Relaxed structures: NaHgPbSb

In NaHgPbSb, every Hg atom was replaced by Zn or Cd. Each began in the structure of NaHgPbSb, and the atoms and the lattice relaxed within its symmetry.

NaHgPbSb (F-43m), relaxed in PBEsol (our DFT code):
{"group": "F-43m", "cell": {"a": 7.583}, "sites": [["Hg", "4c", 0.25, 0.25, 0.25], ["Na", "4a", 0, 0, 0], ["Pb", "4b", 0, 0, 0.5], ["Sb", "4d", 0.25, 0.25, 0.75]]}

NaHgPbSb (F-43m), relaxed in LDA (GPAW):
{"group": "F-43m", "cell": {"a": 7.475}, "sites": [["Hg", "4c", 0.25, 0.25, 0.25], ["Na", "4a", 0, 0, 0], ["Pb", "4b", 0, 0, 0.5], ["Sb", "4d", 0.25, 0.25, 0.75]]}

NaHgPbSb (F-43m), relaxed in vdW-DF3-opt2 (Quantum ESPRESSO):
{"group": "F-43m", "cell": {"a": 7.656}, "sites": [["Hg", "4c", 0.25, 0.25, 0.25], ["Na", "4a", 0, 0, 0], ["Pb", "4b", 0, 0, 0.5], ["Sb", "4d", 0.25, 0.25, 0.75]]}

NaHgPbSb (F-43m), relaxed in LAK (VASP):
{"group": "F-43m", "cell": {"a": 7.927}, "sites": [["Hg", "4c", 0.25, 0.25, 0.25], ["Na", "4a", 0, 0, 0], ["Pb", "4b", 0, 0, 0.5], ["Sb", "4d", 0.25, 0.25, 0.75]]}

NaZnPbSb (F-43m), relaxed in PBEsol (our DFT code):
{"group": "F-43m", "cell": {"a": 7.472}, "sites": [["Na", "4a", 0, 0, 0], ["Pb", "4b", 0, 0, 0.5], ["Sb", "4d", 0.25, 0.25, 0.75], ["Zn", "4c", 0.25, 0.25, 0.25]]}

NaZnPbSb (F-43m), relaxed in LDA (GPAW):
{"group": "F-43m", "cell": {"a": 7.361}, "sites": [["Na", "4a", 0, 0, 0], ["Pb", "4b", 0, 0, 0.5], ["Sb", "4d", 0.25, 0.25, 0.75], ["Zn", "4c", 0.25, 0.25, 0.25]]}

NaZnPbSb (F-43m), relaxed in vdW-DF3-opt2 (Quantum ESPRESSO):
{"group": "F-43m", "cell": {"a": 7.535}, "sites": [["Na", "4a", 0, 0, 0], ["Pb", "4b", 0, 0, 0.5], ["Sb", "4d", 0.25, 0.25, 0.75], ["Zn", "4c", 0.25, 0.25, 0.25]]}

NaZnPbSb (F-43m), relaxed in LAK (VASP):
{"group": "F-43m", "cell": {"a": 7.778}, "sites": [["Na", "4a", 0, 0, 0], ["Pb", "4b", 0, 0, 0.5], ["Sb", "4d", 0.25, 0.25, 0.75], ["Zn", "4c", 0.25, 0.25, 0.25]]}

NaCdPbSb (F-43m), unstable to distortion according to a learned potential, relaxed in PBEsol (our DFT code):
{"group": "F-43m", "cell": {"a": 7.589}, "sites": [["Cd", "4c", 0.25, 0.25, 0.25], ["Na", "4a", 0, 0, 0], ["Pb", "4b", 0, 0, 0.5], ["Sb", "4d", 0.25, 0.25, 0.75]]}

NaCdPbSb (F-43m), unstable to distortion according to a learned potential, relaxed in LDA (GPAW):
{"group": "F-43m", "cell": {"a": 7.469}, "sites": [["Cd", "4c", 0.25, 0.25, 0.25], ["Na", "4a", 0, 0, 0], ["Pb", "4b", 0, 0, 0.5], ["Sb", "4d", 0.25, 0.25, 0.75]]}

NaCdPbSb (F-43m), unstable to distortion according to a learned potential, relaxed in vdW-DF3-opt2 (Quantum ESPRESSO):
{"group": "F-43m", "cell": {"a": 7.665}, "sites": [["Cd", "4c", 0.25, 0.25, 0.25], ["Na", "4a", 0, 0, 0], ["Pb", "4b", 0, 0, 0.5], ["Sb", "4d", 0.25, 0.25, 0.75]]}

NaCdPbSb (F-43m), unstable to distortion according to a learned potential, relaxed in LAK (VASP):
{"group": "F-43m", "cell": {"a": 7.902}, "sites": [["Cd", "4c", 0.25, 0.25, 0.25], ["Na", "4a", 0, 0, 0], ["Pb", "4b", 0, 0, 0.5], ["Sb", "4d", 0.25, 0.25, 0.75]]}

NaZnPbSb (F-43m), held on the lattice of NaHgPbSb, relaxed in r2SCAN (our DFT code):
{"group": "F-43m", "cell": {"a": 7.697}, "sites": [["Na", "4a", 0, 0, 0], ["Pb", "4b", 0, 0, 0.5], ["Sb", "4d", 0.25, 0.25, 0.75], ["Zn", "4c", 0.25, 0.25, 0.25]]}

NaZnPbSb (F-43m), held on the lattice of NaHgPbSb, relaxed in PBEsol (our DFT code):
{"group": "F-43m", "cell": {"a": 7.583}, "sites": [["Na", "4a", 0, 0, 0], ["Pb", "4b", 0, 0, 0.5], ["Sb", "4d", 0.25, 0.25, 0.75], ["Zn", "4c", 0.25, 0.25, 0.25]]}

NaZnPbSb (F-43m), held on the lattice of NaHgPbSb, relaxed in LDA (GPAW):
{"group": "F-43m", "cell": {"a": 7.475}, "sites": [["Na", "4a", 0, 0, 0], ["Pb", "4b", 0, 0, 0.5], ["Sb", "4d", 0.25, 0.25, 0.75], ["Zn", "4c", 0.25, 0.25, 0.25]]}

NaZnPbSb (F-43m), held on the lattice of NaHgPbSb, relaxed in vdW-DF3-opt2 (Quantum ESPRESSO):
{"group": "F-43m", "cell": {"a": 7.656}, "sites": [["Na", "4a", 0, 0, 0], ["Pb", "4b", 0, 0, 0.5], ["Sb", "4d", 0.25, 0.25, 0.75], ["Zn", "4c", 0.25, 0.25, 0.25]]}

NaZnPbSb (F-43m), held on the lattice of NaHgPbSb, relaxed in LAK (VASP):
{"group": "F-43m", "cell": {"a": 7.925}, "sites": [["Na", "4a", 0, 0, 0], ["Pb", "4b", 0, 0, 0.5], ["Sb", "4d", 0.25, 0.25, 0.75], ["Zn", "4c", 0.25, 0.25, 0.25]]}
